Computed properties of ZrSi2O6 (C2/c)

This crystal was modelled from TiSi2O6 (C2/c) by replacing Ti by Zr.

How was it computed?
PBE: plane-wave DFT (VASP), gave the structure
MACE-MPA-0: machine-learned potential, relaxed for itself

Computing times, on virtual CPUs of a shared server
Method | k-points | One run
PBE (VASP) | 3×3×4 | 3.8 min on 1 CPU
MACE-MPA-0 | n/a | under 1 s on 1 CPU
One run is the wall time to compute the 18-atom cell from scratch, at fixed geometry with those k-points, plus any analysis of its bands, orbitals and charges, which differs between methods.

Where are the atoms?
The crystal is monoclinic (C2/c). Its primitive cell in fractional coordinates:
a, b, c = 6.828, 6.828, 5.432 Å; α, β, γ = 103.96°, 103.96°, 85.57°
O 0.0582 0.186 0.139
O 0.186 0.0582 0.639
O 0.1127 0.6002 0.2832
O 0.3566 0.3523 0.0386
O 0.6002 0.1127 0.7832
O 0.3523 0.3566 0.5386
O 0.6477 0.6434 0.4614
O 0.3998 0.8873 0.2168
O 0.6434 0.6477 0.9614
O 0.8873 0.3998 0.7168
O 0.814 0.9418 0.361
O 0.9418 0.814 0.861
Si 0.2189 0.3767 0.2531
Si 0.3767 0.2189 0.7531
Si 0.6233 0.7811 0.2469
Si 0.7811 0.6233 0.7469
Zr 0.1179 0.8821 0.25
Zr 0.8821 0.1179 0.75

What does the calculation predict?
Property | Method and value
Band gap (eV) | PBE gives 4.96
Formation energy (eV/atom) | PBE gives −2.998, MACE-MPA-0 gives −3.137
Volume per atom (Å³) | PBE gives 13.25, MACE-MPA-0 gives 13.32
Bulk modulus (GPa) | MACE-MPA-0 gives 89

In PBE the gap is indirect; the valence edge is mainly O p; the conduction edge is mainly Zr d. The force field rigid-ion Morse disagrees on the bulk modulus, giving 128 GPa.

What is known of its stability?
At 0 K, MACE-MPA-0 finds no imaginary vibration in a supercell of 36 atoms.